TaBi2VO10 (Amm2)

TaBi2VO10 was built from TaNb2VO10 (Amm2; itself made from Ta2O5 by substitution) by replacing Nb by Bi.

Structure relaxed by PBEsol in the program VASP. Relaxed separately: the machine-learned potential CHGNet 0.3.0.

Computing times, on virtual CPUs of a shared server
Method | k-points | One run
PBEsol (VASP) | 5×6×6 | 2.3 min on 6 CPUs
CHGNet 0.3.0 | n/a | under 1 s on 1 CPU
One run is the wall time to compute the 14-atom cell from scratch, at fixed geometry with those k-points, plus any analysis of its bands, orbitals and charges, which differs between methods.

A machine-learned potential finds that this structure, once disturbed, distorts and gains at least 96 meV per atom.

The crystal is orthorhombic (Amm2). Its primitive cell in POSCAR format:
TaBi2VO10
1.0
0 0 7.1419
1.6649 -5.684 0
5.9223 -0.0763 0
O V Bi Ta
10 1 2 1
Direct
0 0.9839 0.9839
0.7236 0.1583 0.1583
0.2764 0.1583 0.1583
0 0.0818 0.519
0 0.519 0.0818
0.5 0.5044 0.5044
0.1995 0.7023 0.7023
0.8005 0.7023 0.7023
0.5 0.6306 0.066
0.5 0.066 0.6306
0 0.8016 0.8016
0.5 0.7112 0.7112
0.5 0.2874 0.2874
0 0.193 0.193

Property | Method and value
Formation energy (eV/atom) | PBEsol gives −1.519
Volume per atom (Å³) | PBEsol gives 17.11, CHGNet 0.3.0 gives 18.25

It has no band gap in PBEsol, and the states at the Fermi level are mainly O p.

At 0 K, CHGNet 0.3.0 finds it unstable, with imaginary vibration at the zone centre (down to 245i cm⁻¹).